Relaxed structures: Hg3ZnSe4

Biaxial strain was applied to Hg3ZnSe4 in the (11-20) plane. Positive strain is tensile. Indices refer to the conventional cell of the ordered crystal (R3m). On the cubic axes of the simpler crystal in which Zn and Hg aren't told apart, (11-20) is of the type {110}. The atoms and the rest of the lattice relaxed, so that the only stress is the imposed one.

Hg3ZnSe4 (R3m), relaxed in SG4 (VASP):
{"group": "R3m", "cell": {"a": 4.248, "c": 41.884}, "sites": [["Hg", "3a", 0, 0, 0.0039], ["Hg", "3a", 0, 0, 0.2505], ["Hg", "3a", 0, 0, 0.4975], ["Se", "3a", 0, 0, 0.0671], ["Se", "3a", 0, 0, 0.3135], ["Se", "3a", 0, 0, 0.5604], ["Se", "3a", 0, 0, 0.8077], ["Zn", "3a", 0, 0, 0.7494]]}

Hg3ZnSe4 (R3m), relaxed in r2SCAN+D4 (our DFT code):
{"group": "R3m", "cell": {"a": 4.251, "c": 42.083}, "sites": [["Hg", "3a", 0, 0, 0.004], ["Hg", "3a", 0, 0, 0.2507], ["Hg", "3a", 0, 0, 0.4976], ["Se", "3a", 0, 0, 0.067], ["Se", "3a", 0, 0, 0.3134], ["Se", "3a", 0, 0, 0.5603], ["Se", "3a", 0, 0, 0.8075], ["Zn", "3a", 0, 0, 0.7495]]}

Hg3ZnSe4 (R3m), relaxed in r2SCANh (our DFT code):
{"group": "R3m", "cell": {"a": 4.26, "c": 42.045}, "sites": [["Hg", "3a", 0, 0, 0.0037], ["Hg", "3a", 0, 0, 0.2505], ["Hg", "3a", 0, 0, 0.4977], ["Se", "3a", 0, 0, 0.0668], ["Se", "3a", 0, 0, 0.3134], ["Se", "3a", 0, 0, 0.5604], ["Se", "3a", 0, 0, 0.8077], ["Zn", "3a", 0, 0, 0.7496]]}

Hg3ZnSe4 (R3m), -1% biaxial strain in the (11-20) plane, relaxed in r2SCAN (our DFT code):
{"group": "Cm", "cell": {"a": 7.321, "b": 4.315, "c": 14.141, "beta": 99.94}, "sites": [["Hg", "2a", 0.0018, 0, 0.0112], ["Hg", "2a", 0.2482, 0, 0.7512], ["Hg", "2a", 0.4933, 0, 0.4922], ["Se", "2a", 0.062, 0.5, 0.6816], ["Se", "2a", 0.0703, 0, 0.2016], ["Se", "2a", 0.3077, 0.5, 0.4232], ["Se", "2a", 0.3154, 0, 0.9407], ["Zn", "2a", 0.2513, 0.5, 0.2483]]}

Hg3ZnSe4 (R3m), -1% biaxial strain in the (11-20) plane, relaxed in PBEsol (our DFT code):
{"group": "Cm", "cell": {"a": 7.273, "b": 4.287, "c": 14.014, "beta": 99.96}, "sites": [["Hg", "2a", 0.0016, 0, 0.0109], ["Hg", "2a", 0.2483, 0, 0.751], ["Hg", "2a", 0.494, 0, 0.492], ["Se", "2a", 0.0621, 0.5, 0.6819], ["Se", "2a", 0.0699, 0, 0.2017], ["Se", "2a", 0.3083, 0.5, 0.4238], ["Se", "2a", 0.3153, 0, 0.9409], ["Zn", "2a", 0.2505, 0.5, 0.2479]]}

Hg3ZnSe4 (R3m), -1% biaxial strain in the (11-20) plane, relaxed in r2SCAN+D4 (our DFT code):
{"group": "Cm", "cell": {"a": 7.29, "b": 4.298, "c": 14.098, "beta": 99.93}, "sites": [["Hg", "2a", 0.0019, 0, 0.0115], ["Hg", "2a", 0.2482, 0, 0.7513], ["Hg", "2a", 0.4928, 0, 0.4922], ["Se", "2a", 0.0621, 0.5, 0.6814], ["Se", "2a", 0.0707, 0, 0.2018], ["Se", "2a", 0.3074, 0.5, 0.423], ["Se", "2a", 0.3156, 0, 0.9407], ["Zn", "2a", 0.2514, 0.5, 0.2481]]}

Hg3ZnSe4 (R3m), -1% biaxial strain in the (11-20) plane, relaxed in r2SCANh (our DFT code):
{"group": "Cm", "cell": {"a": 7.305, "b": 4.304, "c": 14.087, "beta": 99.95}, "sites": [["Hg", "2a", 0.0026, 0, 0.0108], ["Hg", "2a", 0.2487, 0, 0.751], ["Hg", "2a", 0.4929, 0, 0.4924], ["Se", "2a", 0.0624, 0.5, 0.6819], ["Se", "2a", 0.0695, 0, 0.2012], ["Se", "2a", 0.3074, 0.5, 0.4237], ["Se", "2a", 0.3158, 0, 0.9408], ["Zn", "2a", 0.2507, 0.5, 0.2483]]}

Hg3ZnSe4 (R3m), -1% biaxial strain in the (11-20) plane, relaxed in HSE06 (our DFT code):
{"group": "Cm", "cell": {"a": 7.34, "b": 4.32, "c": 14.104, "beta": 99.99}, "sites": [["Hg", "2a", 0.0021, 0, 0.0097], ["Hg", "2a", 0.2484, 0, 0.7506], ["Hg", "2a", 0.494, 0, 0.4925], ["Se", "2a", 0.0621, 0.5, 0.6825], ["Se", "2a", 0.069, 0, 0.2005], ["Se", "2a", 0.3084, 0.5, 0.4249], ["Se", "2a", 0.3154, 0, 0.9408], ["Zn", "2a", 0.2505, 0.5, 0.2484]]}

Hg3ZnSe4 (R3m), +1% biaxial strain in the (11-20) plane, relaxed in r2SCAN (our DFT code):
{"group": "Cm", "cell": {"a": 7.469, "b": 4.226, "c": 14.427, "beta": 99.94}, "sites": [["Hg", "2a", 0.0011, 0.5, 0.4935], ["Hg", "2a", 0.0059, 0, 0.0121], ["Hg", "2a", 0.2529, 0, 0.7524], ["Se", "2a", 0.0589, 0.5, 0.6805], ["Se", "2a", 0.0643, 0, 0.2002], ["Se", "2a", 0.307, 0.5, 0.4222], ["Se", "2a", 0.3117, 0, 0.9396], ["Zn", "2a", 0.2482, 0.5, 0.2495]]}

Hg3ZnSe4 (R3m), +1% biaxial strain in the (11-20) plane, relaxed in PBEsol (our DFT code):
{"group": "Cm", "cell": {"a": 7.42, "b": 4.198, "c": 14.297, "beta": 99.96}, "sites": [["Hg", "2a", 0.0006, 0.5, 0.4934], ["Hg", "2a", 0.006, 0, 0.0117], ["Hg", "2a", 0.2527, 0, 0.7522], ["Se", "2a", 0.059, 0.5, 0.6809], ["Se", "2a", 0.0645, 0, 0.2002], ["Se", "2a", 0.3069, 0.5, 0.4229], ["Se", "2a", 0.3119, 0, 0.9397], ["Zn", "2a", 0.2485, 0.5, 0.2491]]}

Hg3ZnSe4 (R3m), +1% biaxial strain in the (11-20) plane, relaxed in r2SCAN+D4 (our DFT code):
{"group": "Cm", "cell": {"a": 7.437, "b": 4.207, "c": 14.383, "beta": 99.93}, "sites": [["Hg", "2a", 0.0015, 0.5, 0.4936], ["Hg", "2a", 0.0061, 0, 0.0124], ["Hg", "2a", 0.253, 0, 0.7526], ["Se", "2a", 0.0587, 0.5, 0.6803], ["Se", "2a", 0.064, 0, 0.2003], ["Se", "2a", 0.3071, 0.5, 0.422], ["Se", "2a", 0.3115, 0, 0.9395], ["Zn", "2a", 0.248, 0.5, 0.2492]]}

Hg3ZnSe4 (R3m), +1% biaxial strain in the (11-20) plane, relaxed in r2SCANh (our DFT code):
{"group": "Cm", "cell": {"a": 7.452, "b": 4.219, "c": 14.371, "beta": 99.95}, "sites": [["Hg", "2a", 0.0014, 0.5, 0.4936], ["Hg", "2a", 0.0046, 0, 0.0116], ["Hg", "2a", 0.2521, 0, 0.7521], ["Se", "2a", 0.0589, 0.5, 0.6809], ["Se", "2a", 0.065, 0, 0.1998], ["Se", "2a", 0.3077, 0.5, 0.4228], ["Se", "2a", 0.3113, 0, 0.9397], ["Zn", "2a", 0.249, 0.5, 0.2494]]}

Hg3ZnSe4 (R3m), +1% biaxial strain in the (11-20) plane, relaxed in HSE06 (our DFT code):
{"group": "Cm", "cell": {"a": 7.488, "b": 4.243, "c": 14.389, "beta": 99.99}, "sites": [["Hg", "2a", 0.0006, 0.5, 0.4937], ["Hg", "2a", 0.0045, 0, 0.0104], ["Hg", "2a", 0.2521, 0, 0.7516], ["Se", "2a", 0.0595, 0.5, 0.6816], ["Se", "2a", 0.0648, 0, 0.1992], ["Se", "2a", 0.3077, 0.5, 0.4242], ["Se", "2a", 0.3118, 0, 0.9398], ["Zn", "2a", 0.2489, 0.5, 0.2495]]}

Hg3ZnSe4 (R3m), +2% biaxial strain in the (11-20) plane, relaxed in r2SCAN (our DFT code):
{"group": "Cm", "cell": {"a": 7.543, "b": 4.185, "c": 14.57, "beta": 99.94}, "sites": [["Hg", "2a", 0.0039, 0.5, 0.4941], ["Hg", "2a", 0.008, 0, 0.0125], ["Hg", "2a", 0.255, 0, 0.7529], ["Se", "2a", 0.0577, 0.5, 0.6801], ["Se", "2a", 0.0621, 0, 0.1996], ["Se", "2a", 0.3063, 0.5, 0.4219], ["Se", "2a", 0.3103, 0, 0.9391], ["Zn", "2a", 0.2467, 0.5, 0.25]]}

Hg3ZnSe4 (R3m), +2% biaxial strain in the (11-20) plane, relaxed in PBEsol (our DFT code):
{"group": "Cm", "cell": {"a": 7.494, "b": 4.158, "c": 14.439, "beta": 99.96}, "sites": [["Hg", "2a", 0.003, 0.5, 0.494], ["Hg", "2a", 0.008, 0, 0.012], ["Hg", "2a", 0.2547, 0, 0.7526], ["Se", "2a", 0.0577, 0.5, 0.6804], ["Se", "2a", 0.0625, 0, 0.1995], ["Se", "2a", 0.3059, 0.5, 0.4226], ["Se", "2a", 0.3106, 0, 0.9392], ["Zn", "2a", 0.2476, 0.5, 0.2497]]}

Hg3ZnSe4 (R3m), +2% biaxial strain in the (11-20) plane, relaxed in SG4 (VASP):
{"group": "Cm", "cell": {"a": 7.505, "b": 4.163, "c": 14.458, "beta": 99.96}, "sites": [["Hg", "2a", 0.0028, 0.5, 0.4938], ["Hg", "2a", 0.0081, 0, 0.0122], ["Hg", "2a", 0.2549, 0, 0.7527], ["Se", "2a", 0.0577, 0.5, 0.6804], ["Se", "2a", 0.0625, 0, 0.1997], ["Se", "2a", 0.3057, 0.5, 0.4224], ["Se", "2a", 0.3106, 0, 0.9393], ["Zn", "2a", 0.2477, 0.5, 0.2495]]}

Hg3ZnSe4 (R3m), +2% biaxial strain in the (11-20) plane, relaxed in r2SCAN+D4 (our DFT code):
{"group": "Cm", "cell": {"a": 7.511, "b": 4.164, "c": 14.525, "beta": 99.93}, "sites": [["Hg", "2a", 0.0046, 0.5, 0.4942], ["Hg", "2a", 0.0081, 0, 0.0128], ["Hg", "2a", 0.2553, 0, 0.7531], ["Se", "2a", 0.0574, 0.5, 0.6799], ["Se", "2a", 0.0616, 0, 0.1996], ["Se", "2a", 0.3064, 0.5, 0.4216], ["Se", "2a", 0.31, 0, 0.939], ["Zn", "2a", 0.2466, 0.5, 0.2498]]}

Hg3ZnSe4 (R3m), +2% biaxial strain in the (11-20) plane, relaxed in r2SCANh (our DFT code):
{"group": "Cm", "cell": {"a": 7.526, "b": 4.178, "c": 14.513, "beta": 99.95}, "sites": [["Hg", "2a", 0.0037, 0.5, 0.4941], ["Hg", "2a", 0.0077, 0, 0.0121], ["Hg", "2a", 0.255, 0, 0.7527], ["Se", "2a", 0.0578, 0.5, 0.6804], ["Se", "2a", 0.0621, 0, 0.1992], ["Se", "2a", 0.3064, 0.5, 0.4225], ["Se", "2a", 0.3103, 0, 0.9391], ["Zn", "2a", 0.2469, 0.5, 0.2499]]}

Hg3ZnSe4 (R3m), +2% biaxial strain in the (11-20) plane, relaxed in HSE06 (our DFT code):
{"group": "Cm", "cell": {"a": 7.562, "b": 4.206, "c": 14.532, "beta": 99.99}, "sites": [["Hg", "2a", 0.0026, 0.5, 0.4941], ["Hg", "2a", 0.0061, 0, 0.0107], ["Hg", "2a", 0.2539, 0, 0.752], ["Se", "2a", 0.0584, 0.5, 0.6813], ["Se", "2a", 0.0634, 0, 0.1986], ["Se", "2a", 0.3068, 0.5, 0.424], ["Se", "2a", 0.3107, 0, 0.9394], ["Zn", "2a", 0.2481, 0.5, 0.25]]}

Hg3ZnSe4 (R3m), +2% biaxial strain in the (11-20) plane, other dimensions held, relaxed in r2SCAN (our DFT code):
{"group": "Cm", "cell": {"a": 7.543, "b": 4.27, "c": 14.57, "beta": 99.94}, "sites": [["Hg", "2a", 0.0004, 0.5, 0.4934], ["Hg", "2a", 0.0057, 0, 0.0116], ["Hg", "2a", 0.2527, 0, 0.7521], ["Se", "2a", 0.0592, 0.5, 0.6807], ["Se", "2a", 0.0648, 0, 0.1999], ["Se", "2a", 0.3069, 0.5, 0.4227], ["Se", "2a", 0.312, 0, 0.9396], ["Zn", "2a", 0.2483, 0.5, 0.2501]]}

Hg3ZnSe4 (R3m), +2% biaxial strain in the (11-20) plane, other dimensions held, relaxed in PBEsol (our DFT code):
{"group": "Cm", "cell": {"a": 7.494, "b": 4.242, "c": 14.439, "beta": 99.96}, "sites": [["Hg", "2a", 0.0057, 0, 0.0111], ["Hg", "2a", 0.2526, 0, 0.7519], ["Hg", "2a", 0.4999, 0, 0.4934], ["Se", "2a", 0.0593, 0.5, 0.6811], ["Se", "2a", 0.0648, 0, 0.1997], ["Se", "2a", 0.3069, 0.5, 0.4234], ["Se", "2a", 0.3121, 0, 0.9397], ["Zn", "2a", 0.2487, 0.5, 0.2497]]}

Hg3ZnSe4 (R3m), +2% biaxial strain in the (11-20) plane, other dimensions held, relaxed in r2SCAN+D4 (our DFT code):
{"group": "Cm", "cell": {"a": 7.511, "b": 4.252, "c": 14.525, "beta": 99.93}, "sites": [["Hg", "2a", 0.0007, 0.5, 0.4935], ["Hg", "2a", 0.0058, 0, 0.0119], ["Hg", "2a", 0.2529, 0, 0.7523], ["Se", "2a", 0.0591, 0.5, 0.6806], ["Se", "2a", 0.0646, 0, 0.1999], ["Se", "2a", 0.3069, 0.5, 0.4225], ["Se", "2a", 0.3118, 0, 0.9395], ["Zn", "2a", 0.2483, 0.5, 0.2498]]}

Hg3ZnSe4 (R3m), +2% biaxial strain in the (11-20) plane, other dimensions held, relaxed in r2SCANh (our DFT code):
{"group": "Cm", "cell": {"a": 7.526, "b": 4.26, "c": 14.513, "beta": 99.95}, "sites": [["Hg", "2a", 0.0004, 0.5, 0.4935], ["Hg", "2a", 0.0055, 0, 0.0111], ["Hg", "2a", 0.2526, 0, 0.7519], ["Se", "2a", 0.0593, 0.5, 0.681], ["Se", "2a", 0.0647, 0, 0.1995], ["Se", "2a", 0.3071, 0.5, 0.4233], ["Se", "2a", 0.312, 0, 0.9396], ["Zn", "2a", 0.2484, 0.5, 0.25]]}

Hg3ZnSe4 (R3m), +2% biaxial strain in the (11-20) plane, other dimensions held, relaxed in HSE06 (our DFT code):
{"group": "Cm", "cell": {"a": 7.562, "b": 4.281, "c": 14.532, "beta": 99.99}, "sites": [["Hg", "2a", 0.0002, 0.5, 0.4937], ["Hg", "2a", 0.0042, 0, 0.0099], ["Hg", "2a", 0.2517, 0, 0.7514], ["Se", "2a", 0.0595, 0.5, 0.6818], ["Se", "2a", 0.0653, 0, 0.1988], ["Se", "2a", 0.3078, 0.5, 0.4246], ["Se", "2a", 0.312, 0, 0.9398], ["Zn", "2a", 0.2492, 0.5, 0.2501]]}
